Computed properties of Mo4GaC2As (P-6m2)

Mo4GaC2As was modelled from V4GaC2As (P-6m2) by replacing V by Mo.

We optimised the atoms and lattice with plane-wave r2SCAN in our DFT code, keeping the symmetry. For comparison we relaxed it with PBEsol (our DFT code).

Computing times, on virtual CPUs of a shared AMD EPYC server
Method | k-points | One run
r2SCAN (our DFT code) | 16×16×4 | 1.7 min on 1 CPU
PBEsol (our DFT code) | 16×16×4 | 62 s on 1 CPU
LAK (VASP) | 16×16×4 | not given
HSE06 (our DFT code) | 13×13×3 | 44 s on 8 CPUs
One run is the wall time to compute the 8-atom cell from scratch, at fixed geometry with those k-points, plus any analysis of its bands, orbitals and charges, which differs between methods.

The formation energy's elemental references include diamond-cubic C. The resistivity is only the part that phonons cause in a perfect, ordered crystal, by the Boltzmann equation with harmonic phonons and no thermal expansion. In tests, half of 74 compounds measured 1.1 to 2 times r2SCAN's value, or 1.2 to 2.1 times PBEsol's, in part from their defects. A quarter measured more, carbides often several times as much, and a few about a third less than was computed. With a mean free path under about 3 nm a real metal's resistivity begins to saturate. That is left out, and may be why PBEsol puts titanium's and vanadium's about 25% high. The mean over directions is the inverse of the mean conductivity, and is near a polycrystal's value.

Formation energy (eV/atom): r2SCAN gives −0.123, PBEsol gives −0.171
Volume per atom (Å³): r2SCAN gives 13.36, PBEsol gives 13.08
Resistivity from phonons at 300 K (mean over directions), in μΩ cm: PBEsol gives 43.5
Bulk modulus (GPa): PBEsol gives 216

It has no band gap in r2SCAN, and the states at the Fermi level are mainly Mo d. It has none in HSE06 either.

At 0 K, PBEsol finds no imaginary vibration in a supercell of 400 atoms.

The crystal is hexagonal, P-6m2 (No. 187), with a = 3.138 Å, c = 12.536 Å. Its sites are C 2h (1/3, 2/3, 0.2541); Mo 2i (2/3, 1/3, 0.3444), 2g (0, 0, 0.1671); Ga 1e (2/3, 1/3, 0); As 1b (0, 0, 1/2).